Relaxed structures: KNaCdSnS4

Shear strain was applied to KNaCdSnS4 between [100] and [001]. The strain is the decrease of the right angle between them, in hundredths of a radian. Only the atoms relaxed in the strained cells.

KNaCdSnS4 (I-4), relaxed in PBEsol (VASP):
{"group": "I-4", "cell": {"a": 6.977, "c": 8.624}, "sites": [["Cd", "2c", 0, 0.5, 0.25], ["K", "2a", 0, 0, 0], ["Na", "2d", 0, 0.5, 0.75], ["S", "8g", 0.1921, 0.782, 0.3514], ["Sn", "2b", 0, 0, 0.5]]}

KNaCdSnS4 (I-4), +0.75% shear strain between [100] and [001], relaxed in HSE06 (VASP):
8
Lattice="-3.463 4.5059 -3.4792 3.4953 4.5333 3.4792 3.463 -4.5059 -3.4792" pbc="T T T"
Cd 0.005 2.259 -3.482
S 1.977 1.309 -2.152
S 4.798 -1.286 -1.969
S -1.312 3.222 -1.504
S 1.528 5.82 -1.32
Na 3.49 2.275 -0.003
Sn 0.017 4.519 -0.001
K 3.494 4.533 3.473

KNaCdSnS4 (I-4), +0.75% shear strain between [100] and [001], relaxed in PBEsol (VASP):
8
Lattice="-3.4719 4.2993 -3.4881 3.5042 4.3254 3.4881 3.4719 -4.2993 -3.4881" pbc="T T T"
Cd 0.004 2.156 -3.49
S 1.972 1.292 -2.145
S 4.823 -1.269 -1.965
S -1.329 3.033 -1.518
S 1.542 5.595 -1.336
K 0 0 -0.007
Na 3.499 2.169 -0.003
Sn 0.017 4.312 -0.001

KNaCdSnS4 (I-4), +0.75% shear strain between [100] and [001], relaxed in r2SCAN (VASP):
8
Lattice="-3.4878 4.3363 -3.504 3.5203 4.3627 3.504 3.4878 -4.3363 -3.504" pbc="T T T"
Cd 0.005 2.173 -3.506
S 1.999 1.298 -2.157
S 4.843 -1.276 -1.991
S -1.332 3.062 -1.507
S 1.531 5.637 -1.341
Na 3.514 2.196 -0.002
Sn 0.017 4.349 -0.001
K 3.52 4.362 3.497

KNaCdSnS4 (I-4), +1.5% shear strain between [100] and [001], relaxed in HSE06 (VASP):
8
Lattice="-3.4469 4.4922 -3.4792 3.5114 4.547 3.4792 3.4469 -4.4922 -3.4792" pbc="T T T"
Cd 0.009 2.259 -3.484
S 1.981 1.321 -2.148
S 4.793 -1.273 -1.967
S -1.3 3.222 -1.501
S 1.549 5.822 -1.316
Na 3.501 2.29 -0.007
Sn 0.034 4.519 -0.001
K 3.51 4.547 3.466

KNaCdSnS4 (I-4), +1.5% shear strain between [100] and [001], relaxed in PBEsol (VASP):
8
Lattice="-3.4557 4.2862 -3.4881 3.5204 4.3385 3.4881 3.4557 -4.2862 -3.4881" pbc="T T T"
Cd 0.009 2.156 -3.493
S 1.977 1.303 -2.141
S 4.819 -1.256 -1.961
S -1.317 3.033 -1.515
S 1.563 5.597 -1.333
K 0 0 -0.013
Na 3.51 2.182 -0.007
Sn 0.035 4.312 -0.002

KNaCdSnS4 (I-4), +1.5% shear strain between [100] and [001], relaxed in r2SCAN (VASP):
8
Lattice="-3.4715 4.3231 -3.504 3.5365 4.3759 3.504 3.4715 -4.3231 -3.504" pbc="T T T"
Cd 0.009 2.174 -3.509
S 2.003 1.309 -2.153
S 4.838 -1.264 -1.989
S -1.321 3.064 -1.505
S 1.552 5.64 -1.337
Na 3.528 2.204 -0.005
Sn 0.034 4.349 -0.002
K 3.534 4.376 3.491

KNaCdSnS4 (I-4), +2.25% shear strain between [100] and [001], relaxed in HSE06 (VASP):
8
Lattice="-3.4308 4.4784 -3.4792 3.5275 4.5607 3.4792 3.4308 -4.4784 -3.4792" pbc="T T T"
Cd 0.014 2.26 -3.485
S 1.986 1.333 -2.144
S 4.789 -1.261 -1.964
S -1.289 3.226 -1.499
S 1.57 5.825 -1.311
Na 3.513 2.299 -0.01
Sn 0.052 4.52 -0.002
K 3.524 4.561 3.458

KNaCdSnS4 (I-4), +2.25% shear strain between [100] and [001], relaxed in PBEsol (VASP):
8
Lattice="-3.4396 4.2731 -3.4881 3.5366 4.3516 3.4881 3.4396 -4.2731 -3.4881" pbc="T T T"
Cd 0.013 2.156 -3.494
S 1.982 1.315 -2.138
S 4.813 -1.246 -1.959
S -1.306 3.036 -1.512
S 1.584 5.599 -1.329
Na 3.521 2.195 -0.01
Sn 0.052 4.312 -0.002
K 3.535 4.352 3.468

KNaCdSnS4 (I-4), +2.25% shear strain between [100] and [001], relaxed in r2SCAN (VASP):
8
Lattice="-3.4553 4.3099 -3.504 3.5527 4.3891 3.504 3.4553 -4.3099 -3.504" pbc="T T T"
Cd 0.014 2.174 -3.51
S 2.008 1.322 -2.149
S 4.832 -1.253 -1.987
S -1.311 3.068 -1.504
S 1.574 5.642 -1.332
Na 3.542 2.214 -0.007
Sn 0.051 4.35 -0.002
K 3.549 4.39 3.483
